Relaxed structures: ErCrO3

Films of ErCrO3 with (100) faces were cut to different thicknesses. Each has the bulk's composition, and bare surfaces. The in-plane lattice was held at the bulk's, and all atoms relaxed.

ErCrO3 (Pnma), spin-polarized, relaxed in PBEsol:
{"group": "Pnma", "cell": {"a": 5.487, "b": 7.453, "c": 5.187}, "sites": [["Cr", "4a", 0, 0, 0], ["Er", "4c", 0.0665, 0.25, 0.4825], ["O", "4c", 0.0324, 0.75, 0.1004], ["O", "8d", 0.1975, 0.5509, 0.6929]]}

The (100) surface of ErCrO3 (Pnma), 5.5 Å film, spin-polarized, relaxed in PBEsol:
20
Lattice="7.4531 0 0 0 5.1867 0 0 0 17.9108" pbc="T T F"
O 3.88 3.568 6.649
O 7.3 3.568 6.649
Er 1.863 2.738 7.2
O 5.59 0.429 7.444
Cr 3.818 5.052 7.719
Cr 7.362 5.052 7.719
Er 5.59 2.661 7.805
O 1.863 4.8 7.823
O 0.356 1.627 8.541
O 3.37 1.627 8.541
O 4.083 4.22 9.37
O 7.097 4.22 9.37
Er 1.863 0.068 10.106
O 5.59 2.207 10.088
Cr 0.091 2.458 10.192
Cr 3.635 2.458 10.192
O 1.863 3.022 10.467
Er 5.59 0.144 10.71
O 0.153 0.975 11.262
O 3.573 0.975 11.262
